Relaxed structures: HfPd3Al2

Films of HfPd3Al2 with (10-10) faces were cut to different thicknesses. Each has the bulk's composition, and bare surfaces. Indices refer to the conventional cell of the ordered crystal (P-3m1). On the cubic axes of the simpler crystal in which Al and Hf aren't told apart, (10-10) is of the type {211}. The in-plane lattice was held at the bulk's, and all atoms relaxed.

The (10-10) surface of HfPd3Al2 (P-3m1), 3.8 Å film, relaxed in r2SCAN:
12
Lattice="4.4438 0 0 0 10.9678 0 0 0 15.5504" pbc="T T F"
Hf 0 9.107 6.504
Pd 0 6.341 6.644
Pd 0 1.025 6.716
Al 0 3.68 6.67
Pd 2.222 8.163 7.645
Al 2.222 0 7.775
Al 2.222 5.484 7.775
Pd 2.222 2.805 7.906
Pd 0 9.943 8.834
Pd 0 4.626 8.906
Al 0 7.288 8.88
Hf 0 1.861 9.047

The (10-10) surface of HfPd3Al2 (P-3m1), 3.8 Å film, relaxed in PBEsol:
12
Lattice="4.4229 0 0 0 10.9294 0 0 0 15.5504" pbc="T T F"
Hf 0 9.055 6.487
Pd 0 1.012 6.742
Al 0 3.642 6.655
Pd 0 6.319 6.663
Pd 2.211 8.137 7.645
Al 2.211 0 7.775
Al 2.211 5.465 7.775
Pd 2.211 2.793 7.905
Pd 0 9.918 8.808
Pd 0 4.61 8.888
Al 0 7.288 8.896
Hf 0 1.874 9.064

The (10-10) surface of HfPd3Al2 (P-3m1), 7.7 Å film, relaxed in r2SCAN:
24
Lattice="4.4438 0 0 0 10.9678 0 0 0 19.376" pbc="T T F"
Hf 0 9.005 6.406
Pd 0 0.954 6.694
Al 0 3.681 6.81
Pd 0 6.288 6.845
Al 2.222 0.013 7.561
Al 2.222 5.41 7.64
Pd 2.222 8.107 7.576
Pd 2.222 2.769 7.736
Pd 0 9.889 8.806
Al 0 7.288 9.134
Hf 0 1.71 9.164
Pd 0 4.545 9.282
Pd 2.222 6.422 10.094
Al 2.222 3.679 10.242
Hf 2.222 9.258 10.212
Pd 2.222 1.079 10.57
Pd 0 8.198 11.64
Al 0 5.558 11.736
Pd 0 2.861 11.8
Al 0 10.954 11.815
Pd 2.222 4.68 12.531
Al 2.222 7.287 12.566
Pd 2.222 10.014 12.682
Hf 2.222 1.962 12.97

The (10-10) surface of HfPd3Al2 (P-3m1), 7.7 Å film, relaxed in PBEsol:
24
Lattice="4.4229 0 0 0 10.9294 0 0 0 19.376" pbc="T T F"
Hf 0 8.954 6.409
Pd 0 0.936 6.712
Al 0 3.65 6.803
Pd 0 6.261 6.86
Al 2.211 0.001 7.581
Al 2.211 5.379 7.649
Pd 2.211 8.067 7.599
Pd 2.211 2.735 7.747
Pd 0 9.859 8.8
Al 0 7.269 9.141
Hf 0 1.706 9.167
Pd 0 4.539 9.277
Pd 2.211 6.39 10.099
Al 2.211 3.66 10.235
Hf 2.211 9.223 10.209
Pd 2.211 1.071 10.576
Pd 0 8.195 11.629
Al 0 5.55 11.727
Al 0 -0.001 11.795
Pd 0 2.862 11.777
Pd 2.211 4.669 12.516
Al 2.211 7.28 12.573
Pd 2.211 9.994 12.664
Hf 2.211 1.975 12.967

The (10-10) surface of HfPd3Al2 (P-3m1), 11.5 Å film, relaxed in r2SCAN:
36
Lattice="4.4438 0 0 0 10.9678 0 0 0 23.2016" pbc="T T F"
Hf 0 9.004 6.404
Pd 0 0.907 6.593
Al 0 3.672 6.726
Pd 0 6.265 6.817
Al 2.222 10.952 7.528
Pd 2.222 8.074 7.554
Pd 2.222 2.776 7.673
Al 2.222 5.422 7.733
Pd 0 9.863 8.822
Hf 0 1.725 9.024
Al 0 7.233 9.105
Pd 0 4.556 9.201
Hf 2.222 9.14 10.199
Al 2.222 3.652 10.279
Pd 2.222 6.359 10.335
Pd 2.222 0.995 10.448
Al 0 0 11.601
Pd 0 2.847 11.596
Al 0 5.484 11.601
Pd 0 8.121 11.606
Pd 2.222 9.973 12.753
Pd 2.222 4.609 12.866
Al 2.222 7.316 12.923
Hf 2.222 1.828 13.002
Pd 0 6.411 14.001
Al 0 3.735 14.097
Hf 0 9.243 14.177
Pd 0 1.104 14.38
Al 2.222 5.545 15.468
Pd 2.222 8.192 15.528
Pd 2.222 2.894 15.648
Al 2.222 0.016 15.673
Pd 0 4.703 16.385
Al 0 7.296 16.475
Pd 0 10.06 16.609
Hf 0 1.964 16.798

The (10-10) surface of HfPd3Al2 (P-3m1), 11.5 Å film, relaxed in PBEsol:
36
Lattice="4.4229 0 0 0 10.9294 0 0 0 23.2016" pbc="T T F"
Hf 0 8.951 6.421
Pd 0 0.887 6.626
Al 0 3.641 6.727
Pd 0 6.236 6.841
Pd 2.211 8.032 7.587
Al 2.211 10.903 7.565
Pd 2.211 2.743 7.692
Al 2.211 5.386 7.74
Pd 0 9.846 8.828
Hf 0 1.727 9.04
Al 0 7.22 9.117
Pd 0 4.546 9.211
Hf 2.211 9.103 10.209
Al 2.211 3.632 10.286
Pd 2.211 6.332 10.338
Pd 2.211 0.976 10.451
Al 0 0 11.601
Pd 0 2.842 11.596
Al 0 5.465 11.601
Pd 0 8.088 11.606
Pd 2.211 9.953 12.751
Pd 2.211 4.597 12.864
Al 2.211 7.298 12.915
Hf 2.211 1.826 12.992
Pd 0 6.384 13.991
Al 0 3.71 14.085
Hf 0 9.203 14.161
Pd 0 1.083 14.373
Al 2.211 5.543 15.461
Pd 2.211 8.187 15.51
Al 2.211 0.026 15.637
Pd 2.211 2.897 15.615
Pd 0 4.693 16.361
Al 0 7.288 16.475
Pd 0 10.042 16.576
Hf 0 1.978 16.78
